Relaxed structures: Se

Biaxial strain was applied to pure Se in the (0001) plane. Positive strain is tensile. The atoms and the rest of the lattice relaxed, so that the only stress is the imposed one.

Se (P3121), -1% biaxial strain in the (0001) plane, relaxed in r2SCAN+D3(BJ) (VASP) (doubtful: two programs disagree under rev-vdW-DF2):
{"group": "P3_121", "cell": {"a": 4.273, "c": 5.045}, "sites": [["Se", "3a", 0, 0.2289, "2/3"]]}

Se (P3121), -1% biaxial strain in the (0001) plane, relaxed in rev-vdW-DF2 (Quantum ESPRESSO) (doubtful: two programs disagree under rev-vdW-DF2):
{"group": "P3_121", "cell": {"a": 4.1, "c": 5.152}, "sites": [["Se", "3a", 0, 0.2436, "2/3"]]}

Se (P3121), -1% biaxial strain in the (0001) plane, relaxed in LDA (GPAW) (doubtful: it relaxed to a cell whose proportions differ from the given one's by over 8%):
{"group": "P3_121", "cell": {"a": 3.89, "c": 5.154}, "sites": [["Se", "3a", 0, 0.2597, "2/3"]]}

Se (P3121), -2% biaxial strain in the (0001) plane, relaxed in r2SCAN+D3(BJ) (VASP) (doubtful: two programs disagree under rev-vdW-DF2):
{"group": "P3_121", "cell": {"a": 4.23, "c": 5.069}, "sites": [["Se", "3a", 0, 0.2309, "2/3"]]}

Se (P3121), -2% biaxial strain in the (0001) plane, relaxed in rev-vdW-DF2 (Quantum ESPRESSO) (doubtful: two programs disagree under rev-vdW-DF2):
{"group": "P3_121", "cell": {"a": 4.059, "c": 5.181}, "sites": [["Se", "3a", 0, 0.2457, "2/3"]]}

Se (P3121), -2% biaxial strain in the (0001) plane, relaxed in LDA (GPAW) (doubtful: it relaxed to a cell whose proportions differ from the given one's by over 8%):
{"group": "P3_121", "cell": {"a": 3.851, "c": 5.188}, "sites": [["Se", "3a", 0, 0.2619, "2/3"]]}

Se (P3121), -3% biaxial strain in the (0001) plane, relaxed in r2SCAN+D3(BJ) (VASP) (doubtful: two programs disagree under rev-vdW-DF2):
{"group": "P3_121", "cell": {"a": 4.187, "c": 5.095}, "sites": [["Se", "3a", 0, 0.2328, "2/3"]]}

Se (P3121), -3% biaxial strain in the (0001) plane, relaxed in rev-vdW-DF2 (Quantum ESPRESSO) (doubtful: two programs disagree under rev-vdW-DF2):
{"group": "P3_121", "cell": {"a": 4.018, "c": 5.211}, "sites": [["Se", "3a", 0, 0.2478, "2/3"]]}

Se (P3121), -3% biaxial strain in the (0001) plane, relaxed in LDA (GPAW) (doubtful: it relaxed to a cell whose proportions differ from the given one's by over 8%):
{"group": "P3_121", "cell": {"a": 3.811, "c": 5.226}, "sites": [["Se", "3a", 0, 0.2638, "2/3"]]}

Se (P3121), -3% biaxial strain in the (0001) plane, other dimensions held, relaxed in r2SCAN+D3(BJ) (VASP) (doubtful: two programs disagree under rev-vdW-DF2):
{"group": "P3_121", "cell": {"a": 4.187, "c": 5.022}, "sites": [["Se", "3a", 0, 0.2352, "2/3"]]}

Se (P3121), -3% biaxial strain in the (0001) plane, other dimensions held, relaxed in rev-vdW-DF2 (Quantum ESPRESSO) (doubtful: two programs disagree under rev-vdW-DF2):
{"group": "P3_121", "cell": {"a": 4.018, "c": 5.124}, "sites": [["Se", "3a", 0, 0.251, "2/3"]]}

Se (P3121), -3% biaxial strain in the (0001) plane, other dimensions held, relaxed in LDA (GPAW) (doubtful: it relaxed to a cell whose proportions differ from the given one's by over 8%):
{"group": "P3_121", "cell": {"a": 3.811, "c": 5.122}, "sites": [["Se", "3a", 0, 0.268, "2/3"]]}
